Relaxed structures: InSb2Se

Films of InSb2Se were cut with (010) or (100) faces. Each has the bulk's composition, and bare surfaces. Indices refer to the conventional cell of the ordered crystal (P-1). The in-plane lattice was held at the bulk's, and all atoms relaxed.

The (010) surface of InSb2Se (P-1), 14.0 Å film, relaxed in PBEsol (GPAW):
16
Lattice="8.8151 0.0014 0 -0.9622 4.0038 0 0 0 24.8234" pbc="T T F"
Sb 1.827 1.46 6.143
Se 6.134 2.495 6.542
In 8.127 0.857 7.211
Sb 2.49 3.737 7.727
In 5.439 2.327 9.14
Se 7.503 0.706 9.794
Sb 1.162 3.418 10.214
Sb 3.368 1.831 11.095
Sb 1.378 1.364 13.728
Sb 2.622 3.781 14.609
Se 6.059 2.49 15.03
In 8.123 0.869 15.684
Sb 1.294 3.461 17.097
In 5.434 2.339 17.613
Se 7.428 0.701 18.281
Sb 2.919 1.734 18.68

The (010) surface of InSb2Se (P-1), 14.0 Å film, relaxed in r2SCAN (VASP):
16
Lattice="9.2942 0.1056 0 -0.9672 4.0253 0 0 0 24.8234" pbc="T T F"
Sb 1.808 1.469 6.136
Se 6.681 2.641 6.813
In 8.687 0.994 7.465
Sb 2.737 3.821 7.474
In 6.006 2.478 9.411
Se 8.032 0.836 10.059
Sb 1.654 3.561 10.09
Sb 3.787 1.945 11.114
Sb 1.256 1.332 13.71
Sb 2.421 3.741 14.734
Se 6.304 2.547 14.765
In 8.33 0.905 15.412
Sb 1.338 3.481 17.35
In 5.65 2.389 17.359
Se 7.655 0.742 18.011
Sb 3.234 1.808 18.687

The (100) surface of InSb2Se (P-1), 8.0 Å film, relaxed in PBEsol (GPAW):
16
Lattice="7.0483 -0.0082 0 -1.2972 8.7191 0 0 0 20.5584" pbc="T T F"
Se -0.019 1.243 6.799
Sb 3.05 4.099 6.756
In 4.869 2.229 7.791
Sb 5.122 5.678 8.165
Sb 0.698 4.27 8.637
In 0.411 0.048 9.1
Sb 1.331 6.826 9.77
Se 5.127 1.01 10.092
Se 1.954 1.907 10.467
Sb 4.454 4.81 10.788
In -0.377 2.877 11.458
Sb 5.086 7.366 11.921
Sb 0.662 5.958 12.393
In 2.212 0.688 12.767
Se 0.052 1.682 13.759
Sb 2.735 7.537 13.802
